Relaxed structures: B2NP

In B2NP, every P atom was replaced by As or Sb. Each began in the structure of B2NP, and the atoms and the lattice relaxed within its symmetry.

B2NAs (C2/m), relaxed in rVV10:
{"group": "C2/m", "cell": {"a": 13.248, "b": 2.649, "c": 5.384, "beta": 106.56}, "sites": [["As", "4i", 0.099, 0.5, 0.9383], ["B", "4i", 0.1704, 0.5, 0.6276], ["B", "4i", 0.1824, 0, 0.2452], ["N", "4i", 0.1495, 0, 0.4792]]}

B2NSb (C2/m), unstable to distortion according to a learned potential, relaxed in rVV10:
{"group": "C2/m", "cell": {"a": 14.458, "b": 2.765, "c": 5.698, "beta": 110.38}, "sites": [["B", "4i", 0.1768, 0.5, 0.6097], ["B", "4i", 0.1893, 0, 0.2564], ["N", "4i", 0.1563, 0, 0.4672], ["Sb", "4i", 0.094, 0.5, 0.9037]]}

B2NAs (C2/m), held on the lattice of B2NP, relaxed in rVV10:
{"group": "C2/m", "cell": {"a": 14.869, "b": 2.842, "c": 5.058, "beta": 107.53}, "sites": [["As", "4i", 0.1073, 0.5, 0.3223], ["B", "4i", 0.1773, 0.5, 0.7399], ["B", "4i", 0.1838, 0, 0.157], ["N", "4i", 0.1639, 0, 0.865]]}
